Relaxed structures: ZnHfSb2

One point defect at a time was put into ZnHfSb2: Hf interstitial; Cu interstitial. The perfect cell has 28 atoms. Its lattice was held, and the atoms relaxed.

A neutral Hf interstitial in ZnHfSb2 (R3m), 28-atom cell, relaxed in PBE (VASP):
29
Lattice="6.7789 -1.3046 -7.2752 4.5193 5.2184 7.2752 2.2596 -6.523 7.2752" pbc="T T T"
Sb 6.397 -1.135 -4.409
Sb 4.714 -2.432 -0.98
Sb 9.176 -2.583 -0.792
Zn 8.969 0.111 -0.83
Sb 6.486 1.348 -0.838
Zn 6.976 -3.841 0.114
Zn 9.112 -7.532 0.229
Zn 4.236 -0.033 0.269
Sb 8.883 -0.001 2.115
Sb 6.897 -3.849 2.892
Sb 4.148 -0.304 2.893
Hf 11.103 -1.114 3.521
Hf 8.592 2.368 3.612
Hf 9.307 -5.008 3.729
Hf 6.79 -1.069 3.733
Hf 5.007 2.345 3.695
Hf 1.753 -1.579 3.813
Hf 6.447 -6.361 4.653
Zn 6.855 1.392 5.646
Sb 11.443 -1.173 6.311
Sb 4.552 -4.966 6.368
Sb 4.544 2.947 6.371
Sb 6.896 -1.157 6.521
Zn 9.178 -2.485 6.913
Zn 4.686 -2.403 7.343
Sb 9.056 -2.143 9.93
Sb 6.753 1.146 9.896
Sb 5.022 -2.49 10.13
Hf 7.13 -1.052 11.873

A neutral Cu interstitial in ZnHfSb2 (R3m), 28-atom cell, spin-polarized, relaxed in PBE (VASP):
29
Lattice="6.7789 -1.3046 -7.2752 4.5193 5.2184 7.2752 2.2596 -6.523 7.2752" pbc="T T T"
Sb 6.631 -1.116 -4.799
Sb 9.141 -2.796 -0.894
Sb 4.506 -2.731 -0.861
Sb 6.71 1.114 -0.761
Zn 9.116 -0.071 -0.578
Zn 6.759 -4.023 -0.226
Zn 4.474 -0.191 -0.067
Sb 9.231 0.087 2.343
Sb 6.601 -3.865 2.641
Sb 4.492 -0.403 2.823
Hf 1.928 -1.419 3.634
Hf 9.03 2.602 3.628
Cu 4.653 -5.443 3.717
Hf 7.092 -1.292 3.662
Hf 11.393 -1.124 3.698
Hf 4.534 2.371 3.67
Hf 8.88 -5.131 3.762
Hf 4.558 -2.908 4.733
Sb 4.565 -5.329 6.344
Sb 6.674 -1.47 6.416
Sb 11.137 -1.405 6.434
Sb 4.642 2.585 6.407
Zn 8.977 -2.827 7.226
Zn 6.805 1.17 7.151
Zn 4.52 -2.837 7.552
Sb 8.952 -2.636 9.983
Sb 7.08 1.202 9.993
Sb 4.53 -2.571 10.18
Zn 6.717 -1.293 14.185
